Relaxed structures: Ti2Si3C5

In Ti2Si3C5, one C atom in 15 (site 1 of 5) was replaced by B or N. All runs used one cell of 30 atoms, in which the atoms and the lattice relaxed.

Ti2Si3C5 (Cm), relaxed in PBEsol (Quantum ESPRESSO):
{"group": "Cm", "cell": {"a": 10.45, "b": 3.147, "c": 7.853, "beta": 118.77}, "sites": [["C", "2a", 0.0978, 0.5, 0.4153], ["C", "2a", 0.2042, 0, 0.8022], ["C", "2a", 0.2854, 0.5, 0.1816], ["C", "2a", 0.4121, 0, 0.6168], ["C", "2a", 0.4981, 0.5, 0.9856], ["Si", "2a", 0.1055, 0.5, 0.6606], ["Si", "2a", 0.1959, 0, 0.0415], ["Si", "2a", 0.4004, 0, 0.8496], ["Ti", "2a", 0.3018, 0.5, 0.451], ["Ti", "2a", 0.4987, 0.5, 0.2458]]}

B substituting for C (site 1 of 5) in Ti2Si3C5 (Cm), 1 in 15, spin-polarized, relaxed in PBEsol (Quantum ESPRESSO):
30
Lattice="5.2678 -4.7692 0.0243 5.2678 4.7692 0.0243 -3.7989 0 6.822" pbc="T T T"
C 5.239 -1.55 0.111
C 5.239 1.55 0.111
B -0.11 0 0.236
Si 5.811 -3.073 1.057
Si 5.726 0 1.062
Si 5.811 3.073 1.057
C 2.406 -1.619 1.375
C 7.604 0 1.397
C 2.406 1.619 1.375
Si 2.889 -3.195 2.339
Si 2.863 0 2.33
Si 2.889 3.195 2.339
C 4.749 -3.174 2.638
C 4.749 3.174 2.638
C 4.717 0 2.657
Ti -0.002 0 3.743
Ti 5.287 -1.586 3.77
Ti 5.287 1.586 3.77
C 2.022 -3.2 4.019
C 1.987 0 3.995
C 2.022 3.2 4.019
Ti 2.409 -1.592 5.143
Ti 2.409 1.592 5.143
Ti -2.854 0 5.178
C 4.39 -1.616 5.589
C -0.85 0 5.603
C 4.39 1.616 5.589
Si -0.423 -1.588 6.543
Si 4.723 0 6.528
Si -0.423 1.588 6.543

N substituting for C (site 1 of 5) in Ti2Si3C5 (Cm), 1 in 15, relaxed in PBEsol (Quantum ESPRESSO):
30
Lattice="5.1858 -4.6968 -0.0169 5.1858 4.6968 -0.0169 -3.7937 0 6.9252" pbc="T T T"
C 5.142 -1.585 0.069
C 5.142 1.585 0.069
N -0.069 0 0.169
Si 5.632 -3.124 1.043
Si 5.652 0 1.007
Si 5.632 3.124 1.043
C 2.307 -1.553 1.344
C 7.523 0 1.339
C 2.307 1.553 1.344
Si 2.806 -3.126 2.338
Si 2.813 0 2.337
Si 2.806 3.126 2.338
C 4.655 -3.133 2.622
C 4.667 0 2.621
C 4.655 3.133 2.622
Ti 5.177 -1.561 3.777
Ti -0.046 0 3.807
Ti 5.177 1.561 3.777
C 1.993 -3.149 4.036
C 1.957 0 4.019
C 1.993 3.149 4.036
Ti 2.347 -1.559 5.195
Ti 7.463 0 5.224
Ti 2.347 1.559 5.195
C 4.339 -1.544 5.648
C 4.339 1.544 5.648
C -0.928 0 5.66
Si -0.499 -1.566 6.616
Si 4.685 0 6.62
Si -0.499 1.566 6.616
